Computed properties of Ir3CuAl3 (R3m)

Ir3CuAl3 was derived from Ni3CuAl3 (R3m; itself made from Al by substitution) by replacing Ni by Ir.

The geometry is from r2SCAN (VASP, 500 eV cutoff) under symmetry constraints. Values from the machine-learned potential SevenNet-0 follow a separate relaxation.

Computing times, on virtual CPUs of a shared AMD EPYC server
Method | k-points | One run
r2SCAN (VASP) | 15×15×15 | 5 min on 16 CPUs
SevenNet-0 | n/a | under 1 s on 1 CPU
One run is the wall time to compute the 7-atom cell from scratch, at fixed geometry with those k-points, plus any analysis of its bands, orbitals and charges, which differs between methods.

The density of states is a broadened average over interpolated bands, and can be 20% or more from the value at the Fermi level itself.

The crystal is trigonal (R3m). Its primitive cell in fractional coordinates:
a, b, c = 2.778, 2.778, 14.856 Å; α, β, γ = 95.36°, 95.36°, 60°
Al 0.2888 0.2888 0.8665
Al 0.5709 0.5709 0.7126
Al 0.7128 0.7128 0.1385
Ir 0.8593 0.8593 0.578
Ir 0.1422 0.1422 0.4265
Ir 0.4255 0.4255 0.2764
Cu 0.0005 0.0005 0.0016

At 0 K, SevenNet-0 finds it unstable, with imaginary vibration in a supercell of 28 atoms (down to 49i cm⁻¹).

Property | r2SCAN | SevenNet-0
Formation energy (eV/atom) | −0.209 | −0.245
Volume per atom (Å³) | 14.10 | 14.57
Bulk modulus (GPa) | n/a | 198
Density of states at E_F (states/eV per atom) | 0.59 | n/a

It has no band gap in r2SCAN, and the states at the Fermi level are mainly Ir d.